ZrTi3Te8 (R-3m)

The starting structure is a calculated one from the Alexandria database (agm006021656).

How was it computed?
Structure relaxed by r2SCAN+D3(BJ) in our DFT code. Also run on that structure: the hybrid HSE06+D3(BJ) (our DFT code) and mTASK (VASP). Relaxed separately: rVV10 (our DFT code).

Computing times, on virtual CPUs of a shared AMD EPYC server
Method | k-points | One run
r2SCAN+D3(BJ) (our DFT code) | 6×6×6 | 94 s on 1 CPU
r2SCAN+D3(BJ) (VASP) | 6×6×6 | not given
rVV10 (our DFT code) | 6×6×6 | 75 s on 1 CPU
r2SCAN (our DFT code) | 6×6×6 | 43 s on 2 CPUs
mTASK (VASP) | 6×6×6 | not given
HSE06+D3(BJ) (our DFT code) | 6×6×6 | 56 s on 16 CPUs
One run is the wall time to compute the 12-atom cell from scratch, at fixed geometry with those k-points, plus any analysis of its bands, orbitals and charges, which differs between methods.

HSE06+D3(BJ) tends to make a metal's bands too wide and its moments too large, so a GGA is often nearer to measurement. mTASK is a more strongly nonlocal form of the meta-GGA TASK, made for the gaps of low-dimensional materials. The density of states is a broadened average over interpolated bands, and can be 20% or more from the value at the Fermi level itself.

Where are the atoms?
The crystal is trigonal (R-3m). Its primitive cell in fractional coordinates:
a, b, c = 8.191, 8.191, 8.191 Å; α, β, γ = 55.5°, 55.5°, 55.5°
Ti 0.5 0.5 0
Ti 0 0.5 0.5
Ti 0.5 0 0.5
Zr 0 0 0
Te 0.2518 0.2518 0.2518
Te 0.7482 0.7482 0.7482
Te 0.7439 0.2598 0.7439
Te 0.2561 0.7402 0.2561
Te 0.7439 0.7439 0.2598
Te 0.2561 0.2561 0.7402
Te 0.2598 0.7439 0.7439
Te 0.7402 0.2561 0.2561

What does the calculation predict?
Formation energy (eV/atom): r2SCAN+D3(BJ) gives −0.860, rVV10 gives −0.670
Volume per atom (Å³): r2SCAN+D3(BJ) gives 29.00, rVV10 gives 29.73
Bulk modulus (GPa): rVV10 gives 29
Density of states within 0.4 eV of E_F (states/eV per atom): r2SCAN+D3(BJ) gives 0.42, HSE06+D3(BJ) gives 0.27, rVV10 gives 0.54, mTASK gives 0.29
Shear modulus (GPa): rVV10 gives 12

It has no band gap in r2SCAN+D3(BJ), and the states at the Fermi level are mainly Ti d and Te p. It has none in HSE06+D3(BJ) either.